Relaxed structures: V3Mn2Co

Films of V3Mn2Co with (110) faces were cut to different thicknesses. Each has the bulk's composition, and bare surfaces. The in-plane lattice was held at the bulk's, and all atoms relaxed.

The (110) surface of V3Mn2Co (P4/mmm), 4.0 Å film, spin-polarized, relaxed in PBEsol:
12
Lattice="8.4978 0 0 0 4.0267 0 0 0 15.0133" pbc="T T F"
V 0 2.013 6.545
V 2.781 2.013 6.525
V 5.717 2.013 6.525
Mn 1.431 0 6.668
Co 4.249 0 6.702
Mn 7.067 0 6.668
Mn 1.431 2.013 8.346
Co 4.249 2.013 8.312
Mn 7.067 2.013 8.346
V 0 0 8.468
V 2.781 0 8.488
V 5.717 0 8.488

The (110) surface of V3Mn2Co (P4/mmm), 8.1 Å film, spin-polarized, relaxed in PBEsol:
24
Lattice="8.4978 0 0 0 4.0267 0 0 0 19.04" pbc="T T F"
V 0 2.013 6.505
V 2.784 2.013 6.46
V 5.714 2.013 6.46
Mn 1.44 0 6.659
Co 4.249 0 6.688
Mn 7.057 0 6.659
V 0 0 8.496
V 2.796 0 8.483
V 5.701 0 8.483
Mn 1.439 2.013 8.505
Co 4.249 2.013 8.5
Mn 7.059 2.013 8.505
Mn 1.439 0 10.535
Co 4.249 0 10.54
Mn 7.059 0 10.535
V 0 2.013 10.544
V 2.796 2.013 10.557
V 5.701 2.013 10.557
Mn 1.44 2.013 12.381
Co 4.249 2.013 12.352
Mn 7.057 2.013 12.381
V 0 0 12.535
V 2.784 0 12.58
V 5.714 0 12.58
